Orthorhombic CsGeBr2I from first principles

CsGeBr2I was built from CsPbBr2I (Pmma; itself made from CsPbBr3 by substitution) by replacing Pb by Ge.

PBE: plane-wave DFT (Quantum ESPRESSO), gave the structure
HSE06@PBE: hybrid DFT (GPAW), at the PBE geometry
PET-MAD-S 1.6: machine-learned potential, relaxed for itself

Computing times, on virtual CPUs of a shared server
Method | k-points | One run
PBE (Quantum ESPRESSO) | 3×4×3 | 3.7 min on 4 CPUs
HSE06@PBE (GPAW) | 2×3×2 | not given
PET-MAD-S 1.6 | n/a | under 1 s on 1 CPU
One run is the wall time to compute the 10-atom cell from scratch, at fixed geometry with those k-points, plus any analysis of its bands, orbitals and charges, which differs between methods.

A machine-learned potential finds that this structure, once disturbed, distorts and gains at least 25 meV per atom. The HSE06@PBE k-mesh misses a band edge, which was reached by a step of 0.57 eV along the PBE bands. Spin-orbit coupling is left out of the properties listed below, though the crystal holds I. The formation energy's elemental references include the Br2 molecule and the I2 molecule.

data_CsGeBr2I
_symmetry_space_group_name_H-M 'Pmma'
_symmetry_Int_Tables_number 51
_cell_length_a 8.205
_cell_length_b 5.626
_cell_length_c 8.246
_cell_angle_alpha 90
_cell_angle_beta 90
_cell_angle_gamma 90
loop_
_atom_site_label
_atom_site_fract_x
_atom_site_fract_y
_atom_site_fract_z
Br1 0.75 0 0.2293
Br2 0 0.5 0
I1 0 0.5 0.5
Cs1 0.25 0 0.2341
Ge1 0.75 0.5 0.2356

Method | Band gap (eV) | Formation energy (eV/atom) | Volume per atom (Å³)
PBE | 0.71 | −1.120 | 38.06
HSE06@PBE | 1.22 | n/a | n/a
PET-MAD-S 1.6 | n/a | −1.248 | 36.59

In PBE the gap is direct; the valence edge is mainly Br p, Ge s and I p; the conduction edge is mainly Ge p. Local-orbital PBEsol+D3 in the program SIESTA disagrees on the band gap, giving 0.18 eV.

At 0 K, PET-MAD-S 1.6 finds it unstable, with imaginary vibration at the zone centre (down to 111i cm⁻¹).